Relaxed structures: Na4SiO4

In Na4SiO4, a fraction x of the Si atoms was replaced by Ti. Every composition used one cell of 18 atoms with 2 of these sites, and the atoms and the lattice relaxed.

Na4TiO4 (P-1), relaxed in PBEsol (GPAW):
{"group": "P-1", "cell": {"a": 5.74, "b": 5.754, "c": 8.681, "alpha": 81.77, "beta": 71.47, "gamma": 68.39}, "sites": [["Na", "2i", 0.0212, 0.7658, 0.9345], ["Na", "2i", 0.111, 0.2271, 0.684], ["Na", "2i", 0.2585, 0.7428, 0.5113], ["Na", "2i", 0.4444, 0.743, 0.1013], ["O", "2i", 0.1357, 0.0263, 0.3048], ["O", "2i", 0.2053, 0.4757, 0.1234], ["O", "2i", 0.3337, 0.9716, 0.864], ["O", "2i", 0.3502, 0.3423, 0.4367], ["Ti", "2i", 0.342, 0.2202, 0.2578]]}
